Relaxed structures: Sc2SbS

In Sc2SbS, one S atom in 7 was replaced by O, Se or Te. All runs used one cell of 28 atoms, in which the atoms and the lattice relaxed.

O substituting for S in Sc2SbS (R-3m), 1 in 7, relaxed in r2SCAN:
{"group": "R-3", "cell": {"a": 10.17, "c": 19.432}, "sites": [["O", "3a", 0, 0, 0], ["S", "18f", 0.0503, 0.8096, 0.6666], ["Sb", "3b", 0, 0, 0.5], ["Sb", "18f", 0.0415, 0.8029, 0.1683], ["Sc", "6c", 0, 0, 0.259], ["Sc", "18f", 0.0412, 0.8241, 0.9311], ["Sc", "18f", 0.0459, 0.8067, 0.4066]]}

O substituting for S in Sc2SbS (R-3m), 1 in 7, relaxed in PBEsol:
{"group": "R-3", "cell": {"a": 9.977, "c": 19.391}, "sites": [["O", "3a", 0, 0, 0], ["S", "18f", 0.0508, 0.8098, 0.667], ["Sb", "3b", 0, 0, 0.5], ["Sb", "18f", 0.0407, 0.8012, 0.1683], ["Sc", "6c", 0, 0, 0.2605], ["Sc", "18f", 0.0404, 0.8242, 0.9326], ["Sc", "18f", 0.0469, 0.808, 0.4047]]}

Se substituting for S in Sc2SbS (R-3m), 1 in 7, relaxed in r2SCAN:
{"group": "R-3", "cell": {"a": 10.32, "c": 19.588}, "sites": [["S", "18f", 0.0465, 0.8094, 0.6665], ["Sb", "3b", 0, 0, 0.5], ["Sb", "18f", 0.0501, 0.8132, 0.1655], ["Sc", "6c", 0, 0, 0.2606], ["Sc", "18f", 0.0478, 0.8099, 0.4069], ["Sc", "18f", 0.0506, 0.8025, 0.9248], ["Se", "3a", 0, 0, 0]]}

Se substituting for S in Sc2SbS (R-3m), 1 in 7, relaxed in PBEsol:
{"group": "R-3", "cell": {"a": 10.144, "c": 19.472}, "sites": [["S", "18f", 0.0463, 0.8093, 0.6663], ["Sb", "3b", 0, 0, 0.5], ["Sb", "18f", 0.0505, 0.8142, 0.1654], ["Sc", "6c", 0, 0, 0.2624], ["Sc", "18f", 0.0475, 0.8094, 0.4056], ["Sc", "18f", 0.0512, 0.8019, 0.9263], ["Se", "3a", 0, 0, 0]]}

Te substituting for S in Sc2SbS (R-3m), 1 in 7, relaxed in r2SCAN:
{"group": "R-3", "cell": {"a": 10.401, "c": 19.623}, "sites": [["S", "18f", 0.0445, 0.8094, 0.6662], ["Sb", "3b", 0, 0, 0.5], ["Sb", "18f", 0.0536, 0.8186, 0.1637], ["Sc", "6c", 0, 0, 0.2615], ["Sc", "18f", 0.0482, 0.8102, 0.4075], ["Sc", "18f", 0.0547, 0.7932, 0.9228], ["Te", "3a", 0, 0, 0]]}

Te substituting for S in Sc2SbS (R-3m), 1 in 7, relaxed in PBEsol:
{"group": "R-3", "cell": {"a": 10.222, "c": 19.49}, "sites": [["S", "18f", 0.0441, 0.235, 0.1658], ["Sb", "3a", 0, 0, 0], ["Sb", "18f", 0.0542, 0.2333, 0.6634], ["Sc", "6c", 0, 0, 0.2364], ["Sc", "18f", 0.0476, 0.2384, 0.9064], ["Sc", "18f", 0.0561, 0.2641, 0.4243], ["Te", "3b", 0, 0, 0.5]]}
